Orthorhombic TaMnH from first principles

This crystal was built from TaVH (Cm; itself made from V2H by substitution) by replacing V by Mn.

Method
PBEsol: plane-wave DFT (VASP), gave the structure
LDA: plane-wave DFT (Quantum ESPRESSO), at the PBEsol geometry

Computing times, on virtual CPUs of a shared server
Method | k-points | One run
PBEsol (VASP) | 13×13×8 | not given
LDA (Quantum ESPRESSO) | 13×13×8 | 86 s on 6 CPUs
One run is the wall time to compute the 3-atom cell from scratch, at fixed geometry with those k-points, plus any analysis of its bands, orbitals and charges, which differs between methods.

The density of states is a broadened average over interpolated bands, and can be 20% or more from the value at the Fermi level itself. The formation energy's elemental references include antiferromagnetic fcc Mn. The Fermi velocity is from interpolated bands, which at times puts it 10 to 20% too low. Bulk TaMnH was computed with parallel spins. At its relaxed geometry under PBEsol, the lower of two antiparallel starts ends within 15 meV per magnetic atom, so the true order is left open.

Structure
data_TaMnH
_symmetry_space_group_name_H-M 'Amm2'
_symmetry_Int_Tables_number 38
_cell_length_a 4.165
_cell_length_b 3.367
_cell_length_c 4.366
_cell_angle_alpha 90
_cell_angle_beta 90
_cell_angle_gamma 90
loop_
_atom_site_label
_atom_site_fract_x
_atom_site_fract_y
_atom_site_fract_z
H1 0 0 0.0984
Mn1 0 0 0.7018
Ta1 0.5 0 0.1997

Properties
Property | PBEsol | LDA
Formation energy (eV/atom) | −0.101 | n/a
Spin moment per atom (μB) | 0.45 | 0.43
Volume per atom (Å³) | 10.20 | n/a
Density of states at E_F (states/eV per atom) | 0.49 | 0.55
Mean Fermi velocity (10⁵ m/s) | 4.8 | 4.5

It has no band gap in PBEsol, and the states at the Fermi level are mainly Mn d and Ta d. The machine-learned potential MACE-MPA-0 has no result, as it relaxes the crystal to another structure.